Relaxed structures: Eu4SSe2Te

In Eu4SSe2Te, every Eu atom was replaced by Zn, Cd or Hg. Each began in the structure of Eu4SSe2Te, and the atoms and the lattice relaxed within its symmetry.

Zn4SSe2Te (Cmmm), unstable to distortion according to a learned potential, relaxed in r2SCAN:
{"group": "Cmmm", "cell": {"a": 7.652, "b": 10.823, "c": 3.726}, "sites": [["S", "2d", 0, 0, 0.5], ["Se", "4e", 0.25, 0.25, 0], ["Te", "2c", 0, 0.5, 0.5], ["Zn", "4g", 0.2267, 0, 0], ["Zn", "4j", 0, 0.2428, 0.5]]}

Zn4SSe2Te (Cmmm), unstable to distortion according to a learned potential, relaxed in HSE06:
{"group": "Cmmm", "cell": {"a": 7.676, "b": 10.853, "c": 3.732}, "sites": [["S", "2d", 0, 0, 0.5], ["Se", "4e", 0.25, 0.25, 0], ["Te", "2c", 0, 0.5, 0.5], ["Zn", "4g", 0.2264, 0, 0], ["Zn", "4j", 0, 0.243, 0.5]]}

Cd4SSe2Te (Cmmm), unstable to distortion according to a learned potential, relaxed in HSE06:
{"group": "Cmmm", "cell": {"a": 8.114, "b": 11.47, "c": 4.045}, "sites": [["Cd", "4g", 0.2335, 0, 0], ["Cd", "4j", 0, 0.2422, 0.5], ["S", "2d", 0, 0, 0.5], ["Se", "4e", 0.25, 0.25, 0], ["Te", "2c", 0, 0.5, 0.5]]}

Hg4SSe2Te (Cmmm), unstable to distortion according to a learned potential, relaxed in r2SCAN:
{"group": "Cmmm", "cell": {"a": 8.182, "b": 11.657, "c": 4.047}, "sites": [["Hg", "4g", 0.2333, 0, 0], ["Hg", "4j", 0, 0.2429, 0.5], ["S", "2d", 0, 0, 0.5], ["Se", "4e", 0.25, 0.25, 0], ["Te", "2c", 0, 0.5, 0.5]]}

Hg4SSe2Te (Cmmm), unstable to distortion according to a learned potential, relaxed in HSE06:
{"group": "Cmmm", "cell": {"a": 8.122, "b": 11.848, "c": 4.0}, "sites": [["Hg", "4g", 0.2315, 0, 0], ["Hg", "4j", 0, 0.2451, 0.5], ["S", "2d", 0, 0, 0.5], ["Se", "4e", 0.25, 0.25, 0], ["Te", "2c", 0, 0.5, 0.5]]}

Hg4SSe2Te (Cmmm), held on the lattice of Eu4SSe2Te, relaxed in PBEsol:
{"group": "Cmmm", "cell": {"a": 8.526, "b": 12.031, "c": 4.243}, "sites": [["Hg", "4g", 0.2334, 0, 0], ["Hg", "4j", 0, 0.2425, 0.5], ["S", "2d", 0, 0, 0.5], ["Se", "4e", 0.25, 0.25, 0], ["Te", "2c", 0, 0.5, 0.5]]}

Hg4SSe2Te (Cmmm), held on the lattice of Eu4SSe2Te, relaxed in r2SCAN:
{"group": "Cmmm", "cell": {"a": 8.737, "b": 12.339, "c": 4.356}, "sites": [["Hg", "4g", 0.2334, 0, 0], ["Hg", "4j", 0, 0.243, 0.5], ["S", "2d", 0, 0, 0.5], ["Se", "4e", 0.25, 0.25, 0], ["Te", "2c", 0, 0.5, 0.5]]}

Hg4SSe2Te (Cmmm), held on the lattice of Eu4SSe2Te, relaxed in HSE06:
{"group": "Cmmm", "cell": {"a": 8.861, "b": 12.513, "c": 4.417}, "sites": [["Hg", "4g", 0.2312, 0, 0], ["Hg", "4j", 0, 0.2447, 0.5], ["S", "2d", 0, 0, 0.5], ["Se", "4e", 0.25, 0.25, 0], ["Te", "2c", 0, 0.5, 0.5]]}
